Relaxed structures from a DFT study of N on O's site in HfO2 (P21/c)

They can include metastable forms and reference structures, such as a clean host or a free molecule. Learned potentials proposed many of the starting structures, and made any amorphous part.

A periodic cell (Hf24NO47, charge +2, atomic moments summing to 0.8 μB), relaxed in r2SCAN:
72
Lattice="5.9776 -5.1817 -5.2301 5.9776 5.1817 -5.2301 3.3847 0 10.4407" pbc="T T T"
O 8.455 0.833 -7.034
Hf 10.128 -0.251 -6.718
Hf 7.301 2.36 -6.34
O 8.962 -1.821 -5.918
O 10.805 1.272 -5.356
O 6.267 -1.283 -5.137
O 11.331 -1.24 -5.126
O 6.174 3.874 -5.144
O 8.021 1.75 -4.435
Hf 9.733 2.81 -4.16
Hf 9.871 -2.325 -4.072
Hf 6.886 0.218 -3.721
Hf 12.003 0.242 -3.739
O 7.994 -3.405 -3.471
O 8.642 -0.81 -3.454
O 10.448 1.353 -2.754
O 5.316 -3.894 -2.7
O 5.301 1.342 -2.73
O 5.765 -1.306 -2.533
O 10.929 -1.318 -2.518
O 5.787 3.867 -2.498
N 7.947 -3.874 -2.156
O 12.798 0.94 -1.899
O 2.46 0.885 -1.755
O 7.633 0.91 -1.843
Hf 9.336 -0.185 -1.555
Hf 14.442 -0.228 -1.583
Hf 4.186 -0.182 -1.532
Hf 6.328 -2.729 -1.112
Hf 6.457 2.37 -1.099
O 8.11 -1.676 -0.853
O 3.032 -1.719 -0.817
O 8.126 3.582 -0.826
O 10.015 1.279 -0.154
O 4.856 1.283 -0.111
O 10.451 -1.258 0.071
O 5.338 -1.242 0.092
O 7.239 -3.579 0.592
O 7.218 1.71 0.743
O 12.373 1.659 0.752
Hf 8.882 -2.383 0.988
Hf 8.913 2.82 1.053
Hf 0.743 0.042 1.485
Hf 6.048 0.22 1.486
Hf 11.129 0.216 1.474
O 7.702 -0.934 1.789
O 2.562 -0.827 1.798
O 7.71 4.277 1.815
O 12.81 -0.936 1.854
O 9.533 -3.835 2.431
O 9.567 1.332 2.446
O 4.542 1.346 2.473
O 4.933 -1.327 2.699
O 10.029 -1.325 2.652
O 10.032 3.852 2.706
O 6.798 0.889 3.378
Hf 3.471 -0.236 3.664
Hf 8.465 -0.206 3.664
Hf 10.615 -2.728 3.979
Hf 5.61 -2.81 4.117
Hf 5.597 2.374 4.117
O 7.324 -1.713 4.431
O 7.264 3.501 4.43
O 9.31 -3.932 5.109
O 4.029 1.241 5.067
O 9.114 1.235 5.083
O 4.525 -1.273 5.33
O 6.311 1.691 6.008
Hf 8.053 -2.354 6.3
Hf 7.993 2.753 6.29
Hf 5.131 0.196 6.736
O 6.846 -0.88 7.03

A periodic cell (Hf24NO47, charge +5), relaxed in r2SCAN:
72
Lattice="5.9776 -5.1817 -5.2301 5.9776 5.1817 -5.2301 3.3847 0 10.4407" pbc="T T T"
O 8.438 0.826 -7.033
Hf 10.092 -0.293 -6.751
Hf 7.282 2.351 -6.326
O 8.983 -1.85 -5.925
O 10.655 1.259 -5.264
O 11.386 -1.214 -5.174
O 6.139 3.858 -5.15
O 6.289 -1.295 -5.113
O 7.917 1.827 -4.314
Hf 9.98 -2.257 -4.149
Hf 9.617 2.853 -4.079
Hf 6.883 0.168 -3.706
Hf 12.039 0.243 -3.722
O 8.739 -0.715 -3.532
O 7.918 -3.262 -3.441
O 5.306 1.29 -2.709
O 10.448 1.384 -2.706
O 5.415 -3.973 -2.576
O 11.004 -1.287 -2.55
O 5.744 -1.367 -2.492
O 5.762 3.791 -2.528
N 8.215 -3.407 -2.191
O 12.814 0.965 -1.92
Hf 9.453 -0.055 -1.651
O 7.593 0.701 -1.716
O 2.434 0.868 -1.725
Hf 14.429 -0.244 -1.558
O 8.23 -2.318 -1.52
Hf 4.149 -0.151 -1.528
Hf 6.474 2.322 -1.105
Hf 5.988 -2.742 -0.961
O 8.159 3.51 -0.861
O 3.024 -1.738 -0.768
O 4.857 1.292 -0.083
O 10.053 1.288 -0.136
O 10.222 -1.287 -0.012
O 5.271 -1.232 0.139
O 7.191 -3.497 0.507
O 12.404 1.638 0.772
O 7.184 1.749 0.787
Hf 8.914 -2.479 1.102
Hf 8.907 2.797 1.075
Hf 0.707 -0.037 1.481
Hf 6.044 0.233 1.516
Hf 11.108 0.213 1.478
O 7.687 -0.95 1.682
O 12.778 -0.956 1.844
O 7.751 4.336 1.78
O 2.544 -0.692 1.88
O 9.522 -3.842 2.488
O 9.549 1.312 2.45
O 4.45 1.387 2.528
O 10.01 -1.345 2.647
O 4.917 -1.316 2.733
O 10.021 3.831 2.726
O 6.748 0.862 3.382
Hf 8.462 -0.186 3.657
Hf 3.514 -0.282 3.755
Hf 10.611 -2.724 4.012
Hf 5.58 2.377 4.141
Hf 5.651 -2.791 4.155
O 7.354 -1.706 4.446
O 7.225 3.499 4.436
O 3.972 1.212 5.123
O 9.092 1.21 5.085
O 9.322 -3.933 5.171
O 4.537 -1.281 5.342
O 6.257 1.699 6.024
Hf 8.057 -2.358 6.304
Hf 7.978 2.705 6.297
Hf 5.133 0.164 6.771
O 6.846 -0.883 7.047

A periodic cell (Hf24NO47, charge +4, atomic moments summing to 0.8 μB), relaxed in r2SCAN:
72
Lattice="5.9776 -5.1817 -5.2301 5.9776 5.1817 -5.2301 3.3847 0 10.4407" pbc="T T T"
O 8.437 0.824 -7.025
Hf 10.099 -0.286 -6.735
Hf 7.296 2.362 -6.333
O 8.979 -1.853 -5.926
O 10.7 1.261 -5.295
O 11.366 -1.231 -5.164
O 6.288 -1.28 -5.13
O 6.16 3.889 -5.146
O 7.943 1.833 -4.338
Hf 9.928 -2.295 -4.108
Hf 9.659 2.845 -4.109
Hf 6.891 0.187 -3.717
Hf 12.026 0.233 -3.736
O 8.73 -0.703 -3.544
O 7.971 -3.265 -3.375
O 5.311 1.321 -2.721
O 10.441 1.363 -2.719
O 5.36 -3.939 -2.627
O 5.753 -1.345 -2.515
O 10.985 -1.305 -2.549
O 5.783 3.835 -2.522
N 8.061 -3.406 -2.045
O 12.802 0.94 -1.909
O 7.596 0.733 -1.735
O 2.444 0.872 -1.747
Hf 14.439 -0.236 -1.575
Hf 9.428 -0.098 -1.644
Hf 4.17 -0.155 -1.538
O 8.279 -2.215 -1.367
Hf 6.471 2.348 -1.105
Hf 6.084 -2.752 -1.023
O 8.158 3.54 -0.866
O 3.034 -1.724 -0.783
O 10.043 1.287 -0.152
O 4.859 1.286 -0.1
O 10.296 -1.266 0.01
O 5.313 -1.24 0.105
O 7.188 -3.511 0.564
O 12.393 1.651 0.763
O 7.196 1.753 0.77
Hf 8.909 -2.467 1.048
Hf 8.916 2.808 1.056
Hf 0.732 0.017 1.488
Hf 6.052 0.238 1.493
Hf 11.113 0.212 1.467
O 7.716 -0.935 1.665
O 12.789 -0.949 1.845
O 7.749 4.324 1.78
O 2.561 -0.699 1.857
O 9.561 1.322 2.439
O 9.524 -3.834 2.456
O 4.512 1.36 2.498
O 10.022 -1.341 2.636
O 4.925 -1.327 2.712
O 10.033 3.84 2.712
O 6.783 0.862 3.374
Hf 8.477 -0.189 3.646
Hf 3.518 -0.256 3.719
Hf 10.618 -2.72 3.992
Hf 5.645 -2.8 4.135
Hf 5.596 2.369 4.117
O 7.358 -1.716 4.418
O 7.251 3.494 4.421
O 9.333 -3.918 5.149
O 4.009 1.215 5.103
O 9.109 1.225 5.075
O 4.541 -1.273 5.321
O 6.286 1.702 6.01
Hf 8.062 -2.355 6.291
Hf 7.992 2.733 6.289
Hf 5.146 0.177 6.752
O 6.854 -0.879 7.03

A periodic cell (Hf24NO47, charge +5), relaxed in r2SCAN:
72
Lattice="5.9776 -5.1817 -5.2301 5.9776 5.1817 -5.2301 3.3847 0 10.4407" pbc="T T T"
O 8.598 0.979 -7.09
Hf 10.198 -0.21 -6.739
Hf 7.282 -2.787 -6.319
Hf 7.326 2.375 -6.311
O 8.973 -1.683 -5.999
O 10.924 1.339 -5.254
O 6.209 3.903 -5.165
O 6.206 -1.267 -5.124
O 11.275 -1.278 -5.131
O 8.048 -3.542 -4.387
O 8.062 1.713 -4.436
Hf 9.673 -2.369 -4.155
Hf 9.747 2.78 -4.135
Hf 6.848 0.241 -3.739
Hf 11.83 0.042 -3.592
O 8.514 -0.895 -3.37
O 5.243 1.332 -2.749
O 10.347 1.288 -2.678
O 5.612 -3.888 -2.633
O 5.695 -1.278 -2.546
O 10.82 -1.345 -2.483
O 5.83 3.848 -2.516
O 12.814 1.015 -2.055
O 2.452 0.917 -1.874
O 7.585 0.952 -1.837
Hf 4.099 -0.179 -1.565
Hf 14.446 -0.203 -1.601
Hf 9.249 -0.189 -1.509
Hf 6.242 2.319 -1.158
Hf 6.268 -2.544 -1.127
O 8.107 -1.844 -0.792
N 7.832 -4.719 -0.668
O 3 -1.636 -0.693
O 7.784 4.387 -0.65
O 4.841 1.26 -0.16
O 9.978 1.259 -0.095
O 5.361 -1.218 0.075
O 10.477 -1.246 0.104
O 7.362 -4.095 0.362
O 7.26 1.785 0.608
O 12.388 1.614 0.684
Hf 9.07 -2.318 1.073
Hf 8.965 2.73 1.204
Hf 0.85 0.111 1.379
Hf 6.154 0.276 1.411
Hf 11.185 0.216 1.518
O 7.751 -0.945 1.745
O 12.861 -0.896 1.868
O 7.626 4.141 1.894
O 2.584 -0.855 2.025
O 9.522 -3.85 2.395
O 4.529 1.324 2.414
O 9.605 1.315 2.508
O 5.077 -1.39 2.63
O 10.064 -1.329 2.708
O 10.037 3.857 2.696
O 6.832 0.939 3.283
Hf 3.778 -0.181 3.517
Hf 8.482 -0.228 3.695
Hf 5.604 -2.872 4.119
Hf 5.669 2.41 4.108
O 7.235 -1.645 4.455
O 7.241 3.589 4.478
O 4.107 1.26 5.035
O 9.111 -3.932 5.07
O 9.133 1.259 5.077
O 4.326 -1.317 5.229
O 6.356 1.679 5.96
Hf 8.029 -2.36 6.247
Hf 8.014 2.804 6.283
Hf 5.14 0.206 6.705
O 6.76 -0.961 7.047

A periodic cell (Hf24NO47, charge +3, atomic moments summing to 1.6 μB), relaxed in r2SCAN:
72
Lattice="5.9776 -5.1817 -5.2301 5.9776 5.1817 -5.2301 3.3847 0 10.4407" pbc="T T T"
O 8.559 0.949 -7.072
Hf 10.199 -0.227 -6.741
Hf 7.27 -2.784 -6.306
Hf 7.301 2.379 -6.345
O 8.983 -1.699 -6.007
O 10.922 1.325 -5.273
O 6.197 3.908 -5.166
O 6.205 -1.256 -5.119
O 11.295 -1.276 -5.136
O 7.996 -3.486 -4.367
O 8.027 1.745 -4.426
Hf 9.699 -2.416 -4.147
Hf 9.7 2.82 -4.117
Hf 6.853 0.242 -3.728
Hf 11.831 0.068 -3.642
O 8.543 -0.89 -3.398
O 5.508 -3.828 -2.69
O 10.343 1.287 -2.712
O 5.281 1.37 -2.737
O 10.853 -1.354 -2.502
O 5.71 -1.251 -2.539
O 5.827 3.893 -2.505
O 12.795 1.001 -2.049
O 2.458 0.909 -1.821
O 7.573 0.855 -1.813
Hf 14.42 -0.219 -1.607
Hf 9.263 -0.208 -1.521
Hf 4.138 -0.132 -1.536
Hf 6.24 -2.545 -1.139
Hf 6.431 2.382 -1.102
N 7.601 -4.369 -0.811
O 8.081 -1.803 -0.781
O 8.185 3.461 -0.817
O 3.014 -1.659 -0.742
O 10.004 1.241 -0.124
O 4.853 1.274 -0.116
O 10.453 -1.262 0.105
O 5.333 -1.229 0.108
O 7.476 -4.016 0.426
O 12.373 1.633 0.709
O 7.208 1.674 0.753
Hf 9.032 -2.327 1.09
Hf 8.897 2.779 1.072
Hf 0.815 0.128 1.387
Hf 6.029 0.239 1.503
Hf 11.153 0.23 1.513
O 7.684 -0.997 1.79
O 12.851 -0.886 1.849
O 7.628 4.199 1.827
O 2.559 -0.788 1.927
O 9.532 -3.833 2.44
O 4.422 1.294 2.501
O 9.579 1.315 2.474
O 4.952 -1.392 2.695
O 10.053 -1.324 2.706
O 10.005 3.859 2.689
O 6.778 0.889 3.357
Hf 3.545 -0.316 3.726
Hf 8.467 -0.219 3.68
Hf 5.596 -2.856 4.116
Hf 5.607 2.358 4.121
O 7.27 -1.685 4.435
O 7.231 3.544 4.442
O 9.092 -3.94 5.058
O 4.064 1.235 5.083
O 9.12 1.263 5.069
O 4.531 -1.293 5.323
O 6.336 1.7 5.997
Hf 8.018 -2.355 6.26
Hf 8.01 2.802 6.29
Hf 5.142 0.207 6.731
O 6.807 -0.911 7.051

A periodic cell (Hf24NO47, charge +2, atomic moments summing to 0.7 μB), relaxed in r2SCAN:
72
Lattice="5.9776 -5.1817 -5.2301 5.9776 5.1817 -5.2301 3.3847 0 10.4407" pbc="T T T"
O 8.458 0.86 -7.043
Hf 10.15 -0.26 -6.757
Hf 7.291 -2.796 -6.287
Hf 7.302 2.367 -6.32
O 9.016 -1.749 -6.018
O 10.746 1.235 -5.322
O 6.23 -1.251 -5.105
O 11.34 -1.261 -5.136
O 6.212 3.937 -5.126
O 8.023 -3.46 -4.374
O 7.997 1.773 -4.362
Hf 9.77 -2.384 -4.128
Hf 9.693 2.855 -4.111
Hf 6.865 0.204 -3.694
Hf 11.998 0.199 -3.726
O 8.615 -0.825 -3.441
O 5.34 -3.868 -2.699
O 10.392 1.335 -2.721
O 5.32 1.356 -2.717
O 5.752 -1.322 -2.497
O 10.936 -1.33 -2.528
O 5.807 3.885 -2.501
O 2.479 0.875 -1.789
O 12.716 0.857 -1.836
O 7.591 0.747 -1.714
N 7.929 -3.817 -1.647
Hf 14.428 -0.226 -1.551
Hf 9.424 -0.11 -1.627
Hf 4.194 -0.159 -1.523
O 8.255 -2.512 -1.316
Hf 6.153 -2.77 -1.068
Hf 6.455 2.393 -1.082
O 3.043 -1.71 -0.779
O 8.166 3.521 -0.83
O 4.877 1.277 -0.111
O 10.01 1.278 -0.138
O 10.261 -1.269 0.033
O 5.329 -1.229 0.115
O 7.108 -3.403 0.782
O 12.315 1.707 0.797
O 7.191 1.768 0.802
Hf 8.907 -2.478 1.129
Hf 8.918 2.816 1.073
Hf 0.833 0.19 1.451
Hf 6.05 0.239 1.505
Hf 11.097 0.208 1.498
O 7.76 -0.877 1.692
O 12.814 -0.888 1.79
O 7.752 4.349 1.767
O 2.569 -0.796 1.887
O 9.533 -3.85 2.511
O 4.482 1.328 2.503
O 9.551 1.325 2.466
O 4.954 -1.351 2.705
O 10.043 -1.359 2.703
O 10.035 3.837 2.72
O 6.766 0.852 3.402
Hf 3.5 -0.25 3.724
Hf 8.488 -0.205 3.666
Hf 5.62 -2.806 4.142
Hf 5.581 2.363 4.126
O 7.328 -1.728 4.395
O 7.276 3.461 4.407
O 9.102 -3.932 5.104
O 9.119 1.254 5.085
O 4.052 1.21 5.164
O 4.542 -1.276 5.337
O 6.316 1.732 6.028
Hf 8.028 -2.361 6.29
Hf 8.027 2.795 6.297
Hf 5.159 0.204 6.761
O 6.865 -0.859 7.026

A periodic cell (Hf48NO95, charge -1), relaxed in r2SCAN:
144
Lattice="-4.249 10.3634 -5.2171 -4.249 -10.3634 -5.2171 -6.8419 0 10.4537" pbc="T T T"
Hf -7.57 0.25 -8.853
O -8.71 -1.358 -7.708
O -6.862 -4.324 -7.018
N -6.882 0.869 -7.002
Hf -10.241 -0.202 -6.741
Hf -8.031 -2.807 -6.3
Hf -8.018 2.348 -6.308
O -6.296 -1.773 -6.027
O -6.32 3.504 -5.987
O -4.492 -9.088 -5.341
O -4.486 -3.929 -5.334
O -9.62 1.259 -5.313
O -4.469 1.27 -5.317
O -4.489 6.439 -5.33
O -9.112 -1.256 -5.096
O -7.297 -3.458 -4.397
O -7.294 6.909 -4.409
O -7.321 1.773 -4.345
Hf -5.576 -7.556 -4.132
Hf -10.682 -2.367 -4.129
Hf -5.571 -2.374 -4.133
Hf -5.581 2.815 -4.129
Hf -5.568 7.999 -4.129
Hf -8.466 -4.963 -3.685
Hf -3.354 -4.965 -3.694
Hf -8.464 0.23 -3.695
Hf -3.351 0.218 -3.693
Hf -8.467 5.406 -3.686
Hf -3.351 5.398 -3.695
O -6.753 -6.048 -3.408
O -11.857 -0.863 -3.411
O -6.742 -0.856 -3.421
O -6.745 4.334 -3.399
O -5.01 -9.023 -2.738
O -10.035 -3.844 -2.717
O -4.92 -3.846 -2.722
O -10.036 1.34 -2.711
O -4.921 1.333 -2.715
O -4.92 6.507 -2.725
O -4.439 -6.509 -2.502
O -9.547 -1.334 -2.487
O -4.438 -1.331 -2.484
O -4.437 3.847 -2.488
O -9.549 3.851 -2.474
O -7.727 -4.314 -1.791
O -2.607 -4.3 -1.808
O -12.83 0.868 -1.799
O -7.733 0.858 -1.782
O -2.609 0.871 -1.796
O -7.726 6.054 -1.786
Hf -6 -5.4 -1.516
Hf -11.113 -0.217 -1.516
Hf -6.008 -0.214 -1.52
Hf -6.005 4.969 -1.517
Hf -8.897 -2.806 -1.078
Hf -3.783 -2.802 -1.083
Hf -8.9 2.372 -1.072
Hf -3.787 2.374 -1.083
Hf -8.894 7.561 -1.071
O -7.184 -6.902 -0.801
O -12.283 -1.73 -0.804
O -7.178 -1.725 -0.803
O -2.069 -1.714 -0.805
O -7.181 3.459 -0.798
O -2.07 3.461 -0.811
O -7.179 8.646 -0.797
O -10.46 -3.929 -0.108
O -5.354 -3.911 -0.115
O -10.466 1.254 -0.105
O -5.362 1.259 -0.112
O -10.465 6.441 -0.102
O -5.355 6.439 -0.109
O -9.98 -6.434 0.129
O -4.899 -6.402 0.142
O -9.975 -1.254 0.121
O -4.871 -1.249 0.123
O -9.98 3.93 0.134
O -4.872 3.928 0.123
O -8.158 -8.632 0.818
O -13.263 -3.465 0.821
O -8.155 -3.453 0.817
O -13.247 1.724 0.781
O -8.157 1.727 0.821
O -3.06 1.732 0.809
O -8.155 6.909 0.821
Hf -6.43 -7.549 1.093
Hf -11.54 -2.374 1.099
Hf -6.436 -2.37 1.091
Hf -11.552 2.81 1.102
Hf -6.44 2.81 1.093
Hf -9.328 -4.96 1.539
Hf -9.332 0.213 1.541
Hf -4.217 0.22 1.533
Hf -9.334 5.404 1.542
O -7.611 -6.042 1.814
O -12.709 -0.887 1.791
O -7.604 -0.864 1.812
O -2.512 -0.869 1.804
O -12.727 4.312 1.826
O -7.612 4.319 1.812
O -10.901 -3.851 2.509
O -5.787 -3.84 2.502
O -10.874 1.346 2.503
O -5.79 1.339 2.501
O -10.898 6.526 2.508
O -10.411 -6.513 2.735
O -10.388 -1.346 2.721
O -5.301 -1.335 2.736
O -5.304 3.848 2.734
O -10.414 3.855 2.749
O -10.409 9.035 2.741
O -8.588 -4.305 3.429
O -8.58 0.869 3.432
O -3.489 0.862 3.428
O -8.589 6.05 3.431
Hf -11.981 -5.401 3.712
Hf -6.87 -5.393 3.707
Hf -12.034 -0.192 3.702
Hf -6.867 -0.216 3.705
Hf -11.984 4.968 3.72
Hf -6.871 4.967 3.705
Hf -9.759 -7.991 4.145
Hf -9.771 -2.794 4.147
Hf -4.648 2.375 4.142
Hf -9.762 2.372 4.152
Hf -9.765 7.564 4.155
O -8.04 -6.895 4.42
O -8.041 -1.72 4.426
O -8.038 3.459 4.425
O -6.216 1.257 5.112
O -10.843 -6.435 5.346
O -5.732 -1.253 5.348
O -10.854 9.098 5.347
O -10.84 -1.261 5.371
O -10.833 3.931 5.354
O -9.018 -3.457 6.04
O -9.007 1.72 6.044
Hf -7.305 -2.369 6.32
Hf -7.298 2.81 6.316
Hf -5.078 0.221 6.751
O -8.471 -0.864 7.039
O -8.472 4.313 7.035
O -6.645 1.336 7.723
Hf -7.726 -0.212 8.941

A periodic cell (Hf48NO95, charge +1), relaxed in r2SCAN:
144
Lattice="-4.249 10.3634 -5.2171 -4.249 -10.3634 -5.2171 -6.8419 0 10.4537" pbc="T T T"
Hf -7.704 0.089 -8.894
O -8.69 -1.322 -7.68
N -6.615 1.19 -7.345
O -6.857 -4.287 -7.018
Hf -10.291 -0.213 -6.704
Hf -8.042 -2.805 -6.275
Hf -8.051 2.415 -6.324
O -6.364 -1.62 -6.006
O -6.37 3.571 -5.958
O -4.495 -3.924 -5.334
O -4.464 1.244 -5.336
O -9.603 1.269 -5.322
O -4.499 6.428 -5.317
O -9.132 -1.252 -5.079
O -7.221 1.608 -4.554
O -7.278 -3.462 -4.421
O -7.308 6.874 -4.41
Hf -5.575 2.807 -4.15
Hf -5.566 -7.547 -4.109
Hf -10.694 -2.366 -4.105
Hf -5.573 -2.353 -4.128
Hf -5.619 7.955 -4.127
Hf -8.468 -4.959 -3.687
Hf -3.344 -4.948 -3.686
Hf -8.461 0.218 -3.691
Hf -3.353 0.213 -3.692
Hf -8.483 5.382 -3.663
Hf -3.364 5.394 -3.689
O -6.752 -6.059 -3.404
O -11.869 -0.852 -3.381
O -6.766 -0.891 -3.378
O -6.785 4.254 -3.366
O -4.956 -9.049 -2.707
O -10.033 -3.845 -2.714
O -4.931 -3.833 -2.72
O -10.034 1.33 -2.704
O -4.909 1.337 -2.723
O -4.93 6.521 -2.71
O -4.447 -6.492 -2.489
O -9.554 -1.325 -2.474
O -4.442 -1.322 -2.487
O -4.436 3.851 -2.485
O -9.577 3.838 -2.449
O -7.723 -4.3 -1.801
O -2.612 -4.278 -1.813
O -7.702 0.912 -1.829
O -2.586 0.881 -1.8
O -7.721 6.052 -1.79
O -12.872 0.879 -1.705
Hf -6.02 -5.387 -1.508
Hf -11.128 -0.208 -1.491
Hf -6.007 -0.211 -1.513
Hf -6.01 4.952 -1.508
Hf -8.896 -2.794 -1.074
Hf -3.807 -2.804 -1.084
Hf -8.899 2.37 -1.059
Hf -3.777 2.376 -1.082
Hf -8.907 7.539 -1.068
O -7.194 -6.889 -0.774
O -12.295 -1.732 -0.796
O -7.186 -1.705 -0.776
O -2.094 -1.714 -0.794
O -7.192 3.47 -0.77
O -2.04 3.452 -0.794
O -7.196 8.639 -0.777
O -12.356 3.366 -0.649
O -10.458 -3.921 -0.107
O -5.366 -3.924 -0.103
O -10.488 1.265 -0.074
O -5.337 1.262 -0.109
O -10.474 6.424 -0.09
O -5.355 6.44 -0.1
O -9.979 -6.429 0.131
O -4.885 -6.432 0.145
O -9.981 -1.252 0.13
O -4.869 -1.254 0.13
O -4.861 3.924 0.126
O -9.995 3.921 0.16
O -8.161 -8.646 0.838
O -13.267 -3.48 0.813
O -8.146 -3.47 0.824
O -8.14 1.705 0.81
O -3.009 1.702 0.802
O -8.158 6.908 0.829
Hf -6.445 -7.561 1.108
Hf -11.549 -2.389 1.087
Hf -6.426 -2.384 1.106
Hf -6.43 2.808 1.1
Hf -11.489 2.833 1.215
Hf -9.323 -4.952 1.531
Hf -9.293 0.204 1.539
Hf -4.214 0.217 1.532
Hf -9.317 5.41 1.549
O -13.31 1.739 1.7
O -12.743 -0.908 1.795
O -7.593 -0.885 1.829
O -2.5 -0.879 1.826
O -7.611 4.308 1.822
O -12.693 4.366 1.836
O -7.651 -6.1 1.883
O -10.891 -3.85 2.508
O -5.811 -3.877 2.525
O -10.797 1.332 2.521
O -5.778 1.331 2.502
O -10.886 6.529 2.519
O -10.435 -6.504 2.716
O -5.286 -1.352 2.741
O -10.41 -1.334 2.736
O -5.295 3.849 2.735
O -10.413 3.847 2.763
O -10.415 9.038 2.752
O -8.551 0.859 3.443
O -3.485 0.872 3.433
O -8.582 6.045 3.432
O -8.608 -4.352 3.461
Hf -12.006 -5.374 3.715
Hf -11.94 -0.225 3.669
Hf -6.85 -0.223 3.717
Hf -11.996 4.991 3.733
Hf -6.859 4.971 3.703
Hf -6.903 -5.437 3.754
Hf -9.835 -7.919 4.043
Hf -9.755 -2.807 4.159
Hf -9.739 2.355 4.163
Hf -4.655 2.379 4.152
Hf -9.761 7.543 4.15
O -8.032 -1.736 4.426
O -8.037 3.464 4.426
O -11.158 -9.119 5.143
O -6.21 1.257 5.119
O -10.89 9.047 5.344
O -10.82 -6.452 5.352
O -10.838 -1.27 5.358
O -5.73 -1.258 5.361
O -10.849 3.912 5.361
O -9.023 -3.449 6.041
O -9.011 1.714 6.043
Hf -7.299 -2.375 6.323
Hf -7.317 2.816 6.295
Hf -5.087 0.211 6.769
O -8.486 4.316 7.046
O -8.473 -0.873 7.052
O -6.664 1.35 7.711
Hf -7.738 -0.237 8.927

A periodic cell (Hf48NO95, charge +3, atomic moments summing to 1.6 μB), relaxed in r2SCAN:
144
Lattice="-4.249 10.3634 -5.2171 -4.249 -10.3634 -5.2171 -6.8419 0 10.4537" pbc="T T T"
Hf -7.759 -0.044 -8.959
O -9.028 1.284 -7.862
O -8.675 -1.351 -7.71
N -6.477 1.485 -7.51
O -6.852 -4.282 -7.035
Hf -10.285 -0.209 -6.712
Hf -8.036 -2.818 -6.281
Hf -8.168 2.504 -6.2
O -6.275 -6.905 -6.003
O -6.356 -1.585 -6.02
O -6.38 3.508 -5.988
O -4.482 1.227 -5.363
O -4.484 -3.931 -5.337
O -9.644 1.271 -5.292
O -4.492 6.416 -5.336
O -9.125 -1.253 -5.102
O -7.219 1.571 -4.592
O -7.263 -3.471 -4.447
O -7.318 6.854 -4.431
Hf -5.56 -7.537 -4.122
Hf -10.69 -2.357 -4.111
Hf -5.574 -2.364 -4.128
Hf -5.57 2.79 -4.137
Hf -5.654 7.91 -4.15
Hf -8.477 -4.957 -3.706
Hf -3.334 -4.963 -3.692
Hf -8.468 0.193 -3.687
Hf -3.343 0.221 -3.688
Hf -8.487 5.383 -3.652
Hf -3.365 5.389 -3.702
O -6.758 -6.062 -3.416
O -11.875 -0.858 -3.369
O -6.772 -0.916 -3.373
O -6.792 4.23 -3.384
O -10.033 -3.839 -2.721
O -4.924 -3.836 -2.731
O -10.029 1.324 -2.696
O -4.902 1.334 -2.734
O -4.933 6.508 -2.724
O -4.468 -6.5 -2.49
O -9.558 -1.324 -2.479
O -4.438 -1.327 -2.504
O -9.577 3.841 -2.467
O -4.432 3.852 -2.494
O -7.677 0.925 -1.859
O -7.726 -4.275 -1.831
O -2.61 -4.311 -1.816
O -2.579 0.89 -1.816
O -7.708 6.07 -1.816
O -12.866 0.892 -1.701
Hf -6.057 -5.368 -1.53
Hf -11.131 -0.192 -1.495
Hf -5.997 -0.219 -1.52
Hf -6.002 4.955 -1.52
Hf -8.898 -2.781 -1.079
Hf -3.817 -2.819 -1.105
Hf -8.869 2.369 -1.092
Hf -3.769 2.381 -1.084
Hf -8.898 7.557 -1.077
O -7.189 -6.883 -0.765
O -12.323 -1.692 -0.761
O -7.195 -1.686 -0.772
O -2.102 -1.734 -0.815
O -7.182 3.48 -0.776
O -7.189 8.661 -0.782
O -12.329 3.382 -0.658
O -10.477 -3.889 -0.104
O -5.373 -3.942 -0.11
O -10.473 1.293 -0.081
O -5.313 1.26 -0.115
O -10.458 6.44 -0.095
O -5.345 6.442 -0.111
O -4.885 -6.455 0.144
O -9.978 -6.415 0.116
O -4.86 -1.266 0.114
O -9.994 -1.236 0.131
O -4.853 3.921 0.112
O -9.944 3.955 0.138
O -8.182 -8.651 0.838
O -8.142 -3.477 0.804
O -13.28 -3.447 0.826
O -8.127 1.704 0.79
O -2.967 1.685 0.792
O -8.141 6.919 0.812
Hf -6.493 -7.579 1.135
Hf -11.556 -2.384 1.078
Hf -6.424 -2.381 1.094
Hf -6.417 2.813 1.095
Hf -11.357 2.893 1.148
Hf -9.328 -4.946 1.519
Hf -9.271 0.214 1.525
Hf -4.203 0.215 1.515
Hf -9.28 5.439 1.55
O -13.301 1.787 1.699
O -7.596 -0.891 1.828
O -2.464 -0.872 1.811
O -12.682 4.314 1.829
O -7.596 4.309 1.824
O -7.662 -6.099 1.884
O -12.77 -0.806 1.852
O -5.805 -3.873 2.52
O -10.889 -3.845 2.497
O -10.82 1.34 2.508
O -5.762 1.329 2.494
O -10.88 6.518 2.52
O -10.435 -6.502 2.708
O -10.413 -1.35 2.741
O -5.274 -1.344 2.727
O -5.282 3.852 2.727
O -10.417 9.034 2.75
O -10.368 3.863 2.751
O -8.594 -4.349 3.441
O -8.56 0.855 3.43
O -3.448 0.899 3.407
O -8.555 6.071 3.427
Hf -12.003 -5.365 3.699
Hf -6.884 -5.409 3.729
Hf -11.828 -0.282 3.73
Hf -6.846 -0.225 3.71
Hf -11.992 4.971 3.712
Hf -6.841 4.974 3.699
Hf -9.82 -7.906 4.025
Hf -4.653 2.381 4.139
Hf -9.754 7.531 4.137
Hf -9.725 -2.844 4.16
Hf -9.721 2.365 4.154
O -8.032 -1.732 4.43
O -8.036 3.473 4.422
O -6.214 1.263 5.107
O -11.12 -9.129 5.165
O -10.822 -1.275 5.339
O -10.871 3.893 5.348
O -10.917 9.033 5.318
O -10.801 -6.468 5.353
O -5.727 -1.253 5.355
O -9.005 -3.475 6.038
O -9.016 1.717 6.03
Hf -7.287 -2.384 6.316
Hf -7.31 2.819 6.288
Hf -5.099 0.202 6.768
O -8.477 -0.882 7.049
O -8.492 4.315 7.038
O -6.664 1.35 7.715
Hf -7.757 -0.243 8.901
